Ba5AgZn4 (P4/mmm)

The starting structure is a calculated one from the Alexandria database (agm003643324).

The geometry is from r2SCAN (our DFT code, 500 eV cutoff) under symmetry constraints. Single-point runs followed with the hybrid HSE06 (our DFT code). Values from PBEsol (our DFT code) and the machine-learned potential PET-OMat-S follow a separate relaxation.

Computing times, on virtual CPUs of a shared AMD EPYC server
Method | k-points | One run
r2SCAN (our DFT code) | 7×7×2 | 56 s on 1 CPU
r2SCAN (GPAW) | 7×7×2 | not given
PBEsol (our DFT code) | 7×7×2 | 32 s on 1 CPU
r2SCAN+SOC (our DFT code) | 7×7×2 | 76 s on 2 CPUs
HSE06 (our DFT code) | 7×7×2 | 53 s on 6 CPUs
HSEsol (our DFT code) | 7×7×2 | 47 s on 6 CPUs
PET-OMat-S | n/a | under 1 s on 1 CPU
One run is the wall time to compute the 10-atom cell from scratch, at fixed geometry with those k-points, plus any analysis of its bands, orbitals and charges, which differs between methods.

HSE06 tends to make a metal's bands too wide and its moments too large, so a GGA is often nearer to measurement. The density of states is a broadened average over interpolated bands, and can be 20% or more from the value at the Fermi level itself.

Property | r2SCAN | HSE06 | PBEsol | PET-OMat-S
Formation energy (eV/atom) | −0.165 | n/a | −0.140 | −0.190
Volume per atom (Å³) | 34.00 | n/a | 31.85 | 35.12
Bulk modulus (GPa) | n/a | n/a | 25 | 21
Density of states at E_F (states/eV per atom) | 0.86 | 0.76 | 0.84 | n/a
Shear modulus (GPa) | n/a | n/a | 16 | 14
Debye temperature from elasticity (K) | n/a | n/a | 179 | 167
Highest phonon at Γ (cm⁻¹) | n/a | n/a | 106 | 91

It has no band gap in r2SCAN. It has none in HSE06 or HSEsol either.

At 0 K, PBEsol finds no imaginary vibration at the zone centre.

The crystal is tetragonal (P4/mmm). Its primitive cell in fractional coordinates:
a, b, c = 4.087, 4.087, 20.353 Å; α, β, γ = 90°, 90°, 90°
Zn 0.5 0.5 0.1005
Zn 0.5 0.5 0.8995
Zn 0.5 0.5 0.2993
Zn 0.5 0.5 0.7007
Ag 0.5 0.5 0.5
Ba 0 0 0
Ba 0 0 0.1998
Ba 0 0 0.8002
Ba 0 0 0.3983
Ba 0 0 0.6017